Relaxed structures: Mg2GeO4

In Mg2GeO4, one Mg atom in 16 was replaced by Ag or Cd. All runs used one cell of 56 atoms, in which the atoms and the lattice relaxed.

Mg2GeO4 (Fd-3m), relaxed in r2SCAN+rVV10:
{"group": "Fd-3m", "origin": 2, "cell": {"a": 8.23}, "sites": [["Ge", "8b", 0.125, 0.125, 0.625], ["Mg", "16c", 0, 0, 0], ["O", "32e", 0.0001, 0.0001, 0.7499]]}

Mg2GeO4 (Fd-3m), relaxed in HISS:
{"group": "Fd-3m", "origin": 2, "cell": {"a": 8.209}, "sites": [["Ge", "8b", 0.125, 0.125, 0.625], ["Mg", "16c", 0, 0, 0], ["O", "32e", 0.0009, 0.0009, 0.7491]]}

Ag substituting for Mg in Mg2GeO4 (Fd-3m), 1 in 16, spin-polarized, relaxed in r2SCAN:
{"group": "R-3m", "cell": {"a": 11.756, "c": 14.277}, "sites": [["Ag", "3a", 0, 0, 0], ["Ge", "6c", 0, 0, 0.3753], ["Ge", "18h", 0.0064, 0.5032, 0.3756], ["Mg", "9e", 0, 0.5, 0], ["Mg", "18g", 0, 0.25, 0.5], ["Mg", "18h", 0.0836, 0.1672, 0.1664], ["O", "6c", 0, 0, 0.2499], ["O", "18h", 0.0006, 0.5003, 0.2508], ["O", "18h", 0.0828, 0.1656, 0.4167], ["O", "18h", 0.0894, 0.1788, 0.9098], ["O", "36i", 0.002, 0.2501, 0.2507]]}

Ag substituting for Mg in Mg2GeO4 (Fd-3m), 1 in 16, spin-polarized, relaxed in PBEsol:
{"group": "R-3m", "cell": {"a": 11.783, "c": 14.297}, "sites": [["Ag", "3a", 0, 0, 0], ["Ge", "6c", 0, 0, 0.3751], ["Ge", "18h", 0.0065, 0.5033, 0.3755], ["Mg", "9e", 0, 0.5, 0], ["Mg", "18g", 0, 0.2499, 0.5], ["Mg", "18h", 0.0836, 0.1671, 0.166], ["O", "6c", 0, 0, 0.2494], ["O", "18h", 0.0008, 0.5004, 0.2504], ["O", "18h", 0.083, 0.1659, 0.4167], ["O", "18h", 0.0891, 0.1782, 0.9102], ["O", "36i", 0.0024, 0.2502, 0.2504]]}

Ag substituting for Mg in Mg2GeO4 (Fd-3m), 1 in 16, spin-polarized, relaxed in r2SCAN+rVV10:
{"group": "R-3m", "cell": {"a": 11.729, "c": 14.243}, "sites": [["Ag", "3a", 0, 0, 0], ["Ge", "6c", 0, 0, 0.3753], ["Ge", "18h", 0.0064, 0.5032, 0.3756], ["Mg", "9e", 0, 0.5, 0], ["Mg", "18g", 0, 0.25, 0.5], ["Mg", "18h", 0.0836, 0.1672, 0.1663], ["O", "6c", 0, 0, 0.2498], ["O", "18h", 0.0005, 0.5003, 0.2506], ["O", "18h", 0.0829, 0.1657, 0.4167], ["O", "18h", 0.0893, 0.1787, 0.9097], ["O", "36i", 0.0022, 0.2502, 0.2506]]}

Cd substituting for Mg in Mg2GeO4 (Fd-3m), 1 in 16, relaxed in r2SCAN:
{"group": "R-3m", "cell": {"a": 11.744, "c": 14.32}, "sites": [["Cd", "3a", 0, 0, 0], ["Ge", "6c", 0, 0, 0.3757], ["Ge", "18h", 0.0052, 0.5026, 0.3758], ["Mg", "9e", 0, 0.5, 0], ["Mg", "18g", 0, 0.2501, 0.5], ["Mg", "18h", 0.0839, 0.1678, 0.1679], ["O", "6c", 0, 0, 0.2507], ["O", "18h", 0, 0.5, 0.7489], ["O", "18h", 0.0829, 0.1657, 0.4169], ["O", "18h", 0.0889, 0.1778, 0.9094], ["O", "36i", 0.0018, 0.2504, 0.2509]]}

Cd substituting for Mg in Mg2GeO4 (Fd-3m), 1 in 16, relaxed in PBEsol:
{"group": "R-3m", "cell": {"a": 11.77, "c": 14.346}, "sites": [["Cd", "3a", 0, 0, 0], ["Ge", "6c", 0, 0, 0.3757], ["Ge", "18h", 0.0053, 0.5026, 0.3757], ["Mg", "9e", 0, 0.5, 0], ["Mg", "18g", 0, 0.2501, 0.5], ["Mg", "18h", 0.0839, 0.1677, 0.1677], ["O", "6c", 0, 0, 0.2503], ["O", "18h", 0.0001, 0.5, 0.2507], ["O", "18h", 0.0831, 0.1661, 0.4169], ["O", "18h", 0.0886, 0.1773, 0.9094], ["O", "36i", 0.0022, 0.2505, 0.2508]]}

Cd substituting for Mg in Mg2GeO4 (Fd-3m), 1 in 16, relaxed in r2SCAN+rVV10:
{"group": "R-3m", "cell": {"a": 11.717, "c": 14.288}, "sites": [["Cd", "3a", 0, 0, 0], ["Ge", "6c", 0, 0, 0.3757], ["Ge", "18h", 0.0052, 0.5026, 0.3758], ["Mg", "9e", 0, 0.5, 0], ["Mg", "18g", 0, 0.2502, 0.5], ["Mg", "18h", 0.0839, 0.1678, 0.1679], ["O", "6c", 0, 0, 0.2505], ["O", "18h", 0.0001, 0.5, 0.7491], ["O", "18h", 0.083, 0.1659, 0.4169], ["O", "18h", 0.0888, 0.1777, 0.9093], ["O", "36i", 0.002, 0.2505, 0.2509]]}

Cd substituting for Mg in Mg2GeO4 (Fd-3m), 1 in 16, relaxed in HISS:
{"group": "R-3m", "cell": {"a": 11.687, "c": 14.255}, "sites": [["Cd", "3a", 0, 0, 0], ["Ge", "6c", 0, 0, 0.3758], ["Ge", "18h", 0.0049, 0.5025, 0.3758], ["Mg", "9e", 0, 0.5, 0], ["Mg", "18g", 0, 0.2501, 0.5], ["Mg", "18h", 0.0839, 0.1678, 0.1681], ["O", "6c", 0, 0, 0.2514], ["O", "18h", 0.0001, 0.5, 0.7483], ["O", "18h", 0.0825, 0.165, 0.4167], ["O", "18h", 0.089, 0.178, 0.9099], ["O", "36i", 0.001, 0.2499, 0.2511]]}
